Crystal record: Pd6FeAl2 (Fmmm)

This crystal was modelled from Pd6NiAl2 (Fmmm) by replacing Ni by Fe.

Method
r2SCAN: meta-GGA DFT (VASP), gave the structure
PBEsol: plane-wave DFT (VASP), relaxed for itself
PBEsol+SOC: plane-wave DFT (VASP), at the r2SCAN geometry
SevenNet-0: machine-learned potential, relaxed for itself

Computing times, on virtual CPUs of a shared Intel Xeon server
Method | k-points | One run
r2SCAN (VASP) | 8×8×8 | not given
r2SCAN (GPAW) | 8×8×8 | 26 min on 8 CPUs
PBEsol (VASP) | 8×8×8 | not given
PBEsol+SOC (VASP) | 8×8×8 | not given
OFR2 (VASP) | 8×8×8 | not given
SevenNet-0 | n/a | under 1 s on 1 CPU
PBEsol+DMFT (w2dynamics) | 10×10×10 | not given
One run is the wall time to compute the 9-atom cell from scratch, at fixed geometry with those k-points, plus any analysis of its bands, orbitals and charges, which differs between methods. DMFT's k-points and times are for primitive cells, which can have fewer atoms, and one run covers its bands and all the iterations of its loop.

The density of states is a broadened average over interpolated bands, and can be 20% or more from the value at the Fermi level itself. The spins were started parallel, and another order may lie lower.

Structure
The crystal is orthorhombic (Fmmm). Its primitive cell in fractional coordinates:
a, b, c = 4.147, 5.415, 6.569 Å; α, β, γ = 83.06°, 108.4°, 112.51°
Al 0.6642 0 0.3284
Al 0.3358 0 0.6716
Fe 0 0 0
Pd 0.6527 0.3055 0
Pd 0.3473 0.6945 0
Pd 0.6812 0.6987 0.6638
Pd 0.3188 0.3013 0.3362
Pd 0.9825 0.3013 0.6638
Pd 0.0175 0.6987 0.3362

Stability
At 0 K, SevenNet-0 finds no imaginary vibration in a supercell of 72 atoms.

Properties
Formation energy (eV/atom): r2SCAN gives −0.584, PBEsol gives −0.537, SevenNet-0 gives −0.589
Spin moment per atom (μB): r2SCAN gives 0.43, PBEsol gives 0.41, PBEsol+SOC gives 0.42
Volume per atom (Å³): r2SCAN gives 14.37, PBEsol gives 14.05, SevenNet-0 gives 14.61
Bulk modulus (GPa): SevenNet-0 gives 145
Density of states at E_F (states/eV per atom): r2SCAN gives 0.52, PBEsol gives 0.67, PBEsol+SOC gives 0.67

It has no band gap in r2SCAN, and the states at the Fermi level are mainly Pd d and Fe d. The force field EAM has no result, as it relaxes the crystal to another structure. Dynamical mean-field theory (PBEsol+DMFT in w2dynamics; U = 6.6 eV and J = 0.82 eV on Fe d; U = 5.1 eV and J = 0.7 eV on Pd d) describes the paramagnet at 600 K. Such results depend on U and J. The paramagnet is a metal whose carriers scatter strongly off the large moments of Fe, so no mass enhancement is given. It has unscreened d moments of up to 2.9 μB.